Relaxed structures: GaAl3N3As

In GaAl3N3As, every Al atom was replaced by Sc or In. Each began in the structure of GaAl3N3As, and the atoms and the lattice relaxed within its symmetry.

GaAl3N3As (P3m1), relaxed in r2SCAN (VASP):
{"group": "P3m1", "cell": {"a": 3.311, "c": 11.09}, "sites": [["Al", "1b", "1/3", "2/3", 0.0458], ["Al", "1c", "2/3", "1/3", 0.2642], ["Al", "1c", "2/3", "1/3", 0.7116], ["As", "1c", "2/3", "1/3", 0.9323], ["Ga", "1b", "1/3", "2/3", 0.4884], ["N", "1b", "1/3", "2/3", 0.2161], ["N", "1b", "1/3", "2/3", 0.6669], ["N", "1c", "2/3", "1/3", 0.4348]]}

GaAl3N3As (P3m1), relaxed in PBEsol (Quantum ESPRESSO):
{"group": "P3m1", "cell": {"a": 3.266, "c": 11.335}, "sites": [["Al", "1b", "1/3", "2/3", 0.0518], ["Al", "1c", "2/3", "1/3", 0.2668], ["Al", "1c", "2/3", "1/3", 0.7081], ["As", "1c", "2/3", "1/3", 0.9282], ["Ga", "1b", "1/3", "2/3", 0.4883], ["N", "1b", "1/3", "2/3", 0.2189], ["N", "1b", "1/3", "2/3", 0.6635], ["N", "1c", "2/3", "1/3", 0.4346]]}

GaAl3N3As (P3m1), relaxed in SCAN+rVV10 (VASP):
{"group": "P3m1", "cell": {"a": 3.298, "c": 11.081}, "sites": [["Al", "1b", "1/3", "2/3", 0.0469], ["Al", "1c", "2/3", "1/3", 0.2647], ["Al", "1c", "2/3", "1/3", 0.7104], ["As", "1c", "2/3", "1/3", 0.9318], ["Ga", "1b", "1/3", "2/3", 0.4878], ["N", "1b", "1/3", "2/3", 0.2172], ["N", "1b", "1/3", "2/3", 0.6661], ["N", "1c", "2/3", "1/3", 0.4351]]}

GaAl3N3As (P3m1), relaxed in WC (SIESTA):
{"group": "P3m1", "cell": {"a": 3.284, "c": 11.361}, "sites": [["Al", "1b", "1/3", "2/3", 0.0511], ["Al", "1c", "2/3", "1/3", 0.2665], ["Al", "1c", "2/3", "1/3", 0.7085], ["As", "1c", "2/3", "1/3", 0.9283], ["Ga", "1b", "1/3", "2/3", 0.4884], ["N", "1b", "1/3", "2/3", 0.2186], ["N", "1b", "1/3", "2/3", 0.664], ["N", "1c", "2/3", "1/3", 0.4346]]}

GaSc3N3As (P3m1), unstable to distortion according to a learned potential, relaxed in PBEsol (Quantum ESPRESSO):
{"group": "P3m1", "cell": {"a": 3.542, "c": 11.663}, "sites": [["As", "1c", "2/3", "1/3", 0.9202], ["Ga", "1b", "1/3", "2/3", 0.4908], ["N", "1b", "1/3", "2/3", 0.2268], ["N", "1b", "1/3", "2/3", 0.6559], ["N", "1c", "2/3", "1/3", 0.4556], ["Sc", "1b", "1/3", "2/3", 0.0434], ["Sc", "1c", "2/3", "1/3", 0.2755], ["Sc", "1c", "2/3", "1/3", 0.6919]]}

GaSc3N3As (P3m1), unstable to distortion according to a learned potential, relaxed in SCAN+rVV10 (VASP):
{"group": "P3m1", "cell": {"a": 3.574, "c": 11.634}, "sites": [["As", "1c", "2/3", "1/3", 0.9217], ["Ga", "1b", "1/3", "2/3", 0.4904], ["N", "1b", "1/3", "2/3", 0.2272], ["N", "1b", "1/3", "2/3", 0.6555], ["N", "1c", "2/3", "1/3", 0.4561], ["Sc", "1b", "1/3", "2/3", 0.0423], ["Sc", "1c", "2/3", "1/3", 0.2749], ["Sc", "1c", "2/3", "1/3", 0.692]]}

GaSc3N3As (P3m1), unstable to distortion according to a learned potential, relaxed in WC (SIESTA):
{"group": "P3m1", "cell": {"a": 3.561, "c": 11.662}, "sites": [["As", "1c", "2/3", "1/3", 0.9205], ["Ga", "1b", "1/3", "2/3", 0.4908], ["N", "1b", "1/3", "2/3", 0.2261], ["N", "1b", "1/3", "2/3", 0.6574], ["N", "1c", "2/3", "1/3", 0.455], ["Sc", "1b", "1/3", "2/3", 0.0425], ["Sc", "1c", "2/3", "1/3", 0.2748], ["Sc", "1c", "2/3", "1/3", 0.6927]]}

GaIn3N3As (P3m1), relaxed in r2SCAN (VASP):
{"group": "P3m1", "cell": {"a": 3.605, "c": 12.181}, "sites": [["As", "1c", "2/3", "1/3", 0.9233], ["Ga", "1b", "1/3", "2/3", 0.4938], ["In", "1b", "1/3", "2/3", 0.0408], ["In", "1c", "2/3", "1/3", 0.2738], ["In", "1c", "2/3", "1/3", 0.7045], ["N", "1b", "1/3", "2/3", 0.2167], ["N", "1b", "1/3", "2/3", 0.6535], ["N", "1c", "2/3", "1/3", 0.4535]]}

GaIn3N3As (P3m1), relaxed in PBEsol (Quantum ESPRESSO):
{"group": "P3m1", "cell": {"a": 3.577, "c": 12.187}, "sites": [["As", "1c", "2/3", "1/3", 0.9227], ["Ga", "1b", "1/3", "2/3", 0.493], ["In", "1b", "1/3", "2/3", 0.0426], ["In", "1c", "2/3", "1/3", 0.2742], ["In", "1c", "2/3", "1/3", 0.7042], ["N", "1b", "1/3", "2/3", 0.2173], ["N", "1b", "1/3", "2/3", 0.6529], ["N", "1c", "2/3", "1/3", 0.4531]]}

GaIn3N3As (P3m1), relaxed in SCAN+rVV10 (VASP):
{"group": "P3m1", "cell": {"a": 3.589, "c": 12.137}, "sites": [["As", "1c", "2/3", "1/3", 0.9232], ["Ga", "1b", "1/3", "2/3", 0.4937], ["In", "1b", "1/3", "2/3", 0.0409], ["In", "1c", "2/3", "1/3", 0.2738], ["In", "1c", "2/3", "1/3", 0.7042], ["N", "1b", "1/3", "2/3", 0.217], ["N", "1b", "1/3", "2/3", 0.6536], ["N", "1c", "2/3", "1/3", 0.4537]]}

GaIn3N3As (P3m1), relaxed in WC (SIESTA):
{"group": "P3m1", "cell": {"a": 3.619, "c": 12.259}, "sites": [["As", "1c", "2/3", "1/3", 0.9227], ["Ga", "1b", "1/3", "2/3", 0.4928], ["In", "1b", "1/3", "2/3", 0.0417], ["In", "1c", "2/3", "1/3", 0.2744], ["In", "1c", "2/3", "1/3", 0.7038], ["N", "1b", "1/3", "2/3", 0.2174], ["N", "1b", "1/3", "2/3", 0.6532], ["N", "1c", "2/3", "1/3", 0.4539]]}
